Relaxed structures: InGaN2

Biaxial strain was applied to InGaN2 in the (001) plane. Positive strain is tensile. Indices refer to the conventional cell of the ordered crystal (Pmn21). The atoms and the rest of the lattice relaxed, so that the only stress is the imposed one.

InGaN2 (Pmn21), -2% biaxial strain in the (001) plane, relaxed in PBE (VASP):
{"group": "Pmn2_1", "cell": {"a": 3.319, "b": 5.826, "c": 5.548}, "sites": [["Ga", "2a", 0, 0.4199, 0.0023], ["In", "2a", 0, 0.0944, 0.497], ["N", "2a", 0, 0.1057, 0.11], ["N", "2a", 0, 0.4402, 0.6406]]}

InGaN2 (Pmn21), -1% biaxial strain in the (001) plane, relaxed in PBE (VASP):
{"group": "Pmn2_1", "cell": {"a": 3.353, "b": 5.886, "c": 5.514}, "sites": [["Ga", "2a", 0, 0.4198, 0.0027], ["In", "2a", 0, 0.094, 0.4997], ["N", "2a", 0, 0.1059, 0.1087], ["N", "2a", 0, 0.4402, 0.6389]]}

InGaN2 (Pmn21), +1% biaxial strain in the (001) plane, relaxed in PBE (VASP):
{"group": "Pmn2_1", "cell": {"a": 3.421, "b": 6.005, "c": 5.445}, "sites": [["Ga", "2a", 0, 0.4194, 0.0036], ["In", "2a", 0, 0.0931, 0.5047], ["N", "2a", 0, 0.1062, 0.1059], ["N", "2a", 0, 0.44, 0.6357]]}

InGaN2 (Pmn21), +2% biaxial strain in the (001) plane, relaxed in PBE (VASP):
{"group": "Pmn2_1", "cell": {"a": 3.454, "b": 6.064, "c": 5.411}, "sites": [["Ga", "2a", 0, 0.4193, 0.0042], ["In", "2a", 0, 0.0927, 0.5071], ["N", "2a", 0, 0.1063, 0.1045], ["N", "2a", 0, 0.4399, 0.6343]]}

InGaN2 (Pmn21), +2% biaxial strain in the (001) plane, other dimensions held, relaxed in PBE (VASP):
{"group": "Pmn2_1", "cell": {"a": 3.454, "b": 6.064, "c": 5.479}, "sites": [["Ga", "2a", 0, 0.4191, 0.0037], ["In", "2a", 0, 0.0923, 0.5048], ["N", "2a", 0, 0.1062, 0.106], ["N", "2a", 0, 0.4393, 0.6355]]}
